Zr3B4 (Immm)

The starting structure is a calculated one from the Alexandria database (agm002137441).

How was it computed?
VASP relaxed the cell in r2SCAN, with PBE PAW potentials (B, Zr_sv), a 520 eV cutoff, Gaussian smearing of 0.1 eV. A copy was also relaxed with PBEsol (VASP) and the machine-learned potential PET-OMat-S.

Computing times, on virtual CPUs of a shared Intel Xeon server
Method | k-points | One run
r2SCAN (VASP) | 12×12×12 | not given
r2SCAN (GPAW) | 12×12×12 | 90 min on 8 CPUs
PBEsol (VASP) | 12×12×12 | not given
LAK (VASP) | 12×12×12 | not given
PET-OMat-S | n/a | under 1 s on 1 CPU
One run is the wall time to compute the 7-atom cell from scratch, at fixed geometry with those k-points, plus any analysis of its bands, orbitals and charges, which differs between methods.

The density of states is a broadened average over interpolated bands, and can be 20% or more from the value at the Fermi level itself.

Where are the atoms?
data_Zr3B4
_symmetry_space_group_name_H-M 'Immm'
_symmetry_Int_Tables_number 71
_cell_length_a 3.211
_cell_length_b 3.554
_cell_length_c 14.888
_cell_angle_alpha 90
_cell_angle_beta 90
_cell_angle_gamma 90
loop_
_atom_site_label
_atom_site_fract_x
_atom_site_fract_y
_atom_site_fract_z
B1 0 0 0.4377
B2 0 0.5 0.1254
Zr1 0 0 0
Zr2 0.5 0 0.1826

What is known of its stability?
At 0 K, PET-OMat-S finds no imaginary vibration in a supercell of 56 atoms.

What does the calculation predict?
Formation energy (eV/atom): r2SCAN gives −0.879, PBEsol gives −0.884, PET-OMat-S gives −0.829
Volume per atom (Å³): r2SCAN gives 12.14, PBEsol gives 11.85, PET-OMat-S gives 12.15
Bulk modulus (GPa): PET-OMat-S gives 184
Density of states at E_F (states/eV per atom): r2SCAN gives 0.44, PBEsol gives 0.47

It has no band gap in r2SCAN, and the states at the Fermi level are mainly Zr d.